Relaxed structures: Ti2NbAlC2

One point defect at a time was put into Ti2NbAlC2: Ti vacancy (site 1 of 4); Nb-on-Ti antisite (site 4 of 4); Nb vacancy (3-fold site). The perfect cell has 48 atoms. Its lattice was held, and the atoms relaxed.

A neutral Ti vacancy (site 1 of 4) in Ti2NbAlC2 (P3m1), 48-atom cell, relaxed in PBE:
{"group": "P3m1", "cell": {"a": 6.216, "c": 18.708}, "sites": [["Al", "1b", "1/3", "2/3", 0.249], ["Al", "1b", "1/3", "2/3", 0.7497], ["Al", "3d", 0.3279, 0.1639, 0.7497], ["Al", "3d", 0.3343, 0.1672, 0.2489], ["C", "1a", 0, 0, 0.0704], ["C", "1a", 0, 0, 0.434], ["C", "1c", "2/3", "1/3", 0.5703], ["C", "1c", "2/3", "1/3", 0.9261], ["C", "3d", 0, 0.5, 0.434], ["C", "3d", 0.1668, 0.3336, 0.5706], ["C", "3d", 0.1696, 0.3391, 0.9287], ["C", "3d", 0.5, 0, 0.0717], ["Nb", "1b", "1/3", "2/3", 0.002], ["Nb", "1c", "2/3", "1/3", 0.3704], ["Nb", "3d", 0.1667, 0.3333, 0.3705], ["Nb", "3d", 0.3285, 0.1643, 0.9979], ["Ti", "1a", 0, 0, 0.627], ["Ti", "1b", "1/3", "2/3", 0.5007], ["Ti", "1c", "2/3", "1/3", 0.1286], ["Ti", "3d", 0.0065, 0.5032, 0.8717], ["Ti", "3d", 0.1656, 0.3312, 0.1295], ["Ti", "3d", 0.3336, 0.1668, 0.5007], ["Ti", "3d", 0.5, 0, 0.627]]}

A neutral Nb-on-Ti antisite (site 4 of 4) in Ti2NbAlC2 (P3m1), 48-atom cell, relaxed in PBE:
{"group": "P3m1", "cell": {"a": 6.216, "c": 18.708}, "sites": [["Al", "1a", 0, 0, 0.2489], ["Al", "1a", 0, 0, 0.7494], ["Al", "3d", 0.0001, 0.5, 0.7495], ["Al", "3d", 0.5003, 0.0005, 0.2487], ["C", "1b", "1/3", "2/3", 0.5716], ["C", "1b", "1/3", "2/3", 0.9267], ["C", "1c", "2/3", "1/3", 0.0717], ["C", "1c", "2/3", "1/3", 0.4344], ["C", "3d", 0.1667, 0.3333, 0.0717], ["C", "3d", 0.1685, 0.3371, 0.4334], ["C", "3d", 0.3333, 0.1667, 0.9267], ["C", "3d", 0.3352, 0.1676, 0.5722], ["Nb", "1a", 0, 0, 0.501], ["Nb", "1a", 0, 0, 0.9994], ["Nb", "1b", "1/3", "2/3", 0.3699], ["Nb", "3d", 0, 0.5, 0.9994], ["Nb", "3d", 0.3342, 0.1671, 0.3696], ["Ti", "1b", "1/3", "2/3", 0.129], ["Ti", "1c", "2/3", "1/3", 0.6287], ["Ti", "1c", "2/3", "1/3", 0.8697], ["Ti", "3d", 0.1666, 0.3332, 0.8698], ["Ti", "3d", 0.1677, 0.3354, 0.629], ["Ti", "3d", 0.3333, 0.1667, 0.129], ["Ti", "3d", 0.5002, 0.0005, 0.5009]]}

A neutral Nb vacancy (3-fold site) in Ti2NbAlC2 (P3m1), 48-atom cell, relaxed in PBE:
{"group": "P3m1", "cell": {"a": 6.216, "c": 18.708}, "sites": [["Al", "1c", "2/3", "1/3", 0.2516], ["Al", "1c", "2/3", "1/3", 0.7486], ["Al", "3d", 0.1625, 0.3251, 0.2513], ["Al", "3d", 0.1665, 0.333, 0.7487], ["C", "1a", 0, 0, 0.5684], ["C", "1a", 0, 0, 0.9269], ["C", "1b", "1/3", "2/3", 0.072], ["C", "1b", "1/3", "2/3", 0.4329], ["C", "3d", 0.0001, 0.5001, 0.9269], ["C", "3d", 0.3337, 0.1669, 0.0723], ["C", "3d", 0.3396, 0.1698, 0.4333], ["C", "3d", 0.5003, 0.0006, 0.5705], ["Nb", "1c", "2/3", "1/3", 0.9997], ["Nb", "3d", 0.1668, 0.3336, 0.9995], ["Nb", "3d", 0.5024, 0.0049, 0.3733], ["Ti", "1a", 0, 0, 0.1289], ["Ti", "1b", "1/3", "2/3", 0.6256], ["Ti", "1b", "1/3", "2/3", 0.8698], ["Ti", "1c", "2/3", "1/3", 0.5025], ["Ti", "3d", 0.0005, 0.5002, 0.1293], ["Ti", "3d", 0.1635, 0.3271, 0.4988], ["Ti", "3d", 0.3306, 0.1653, 0.6268], ["Ti", "3d", 0.3335, 0.1667, 0.87]]}
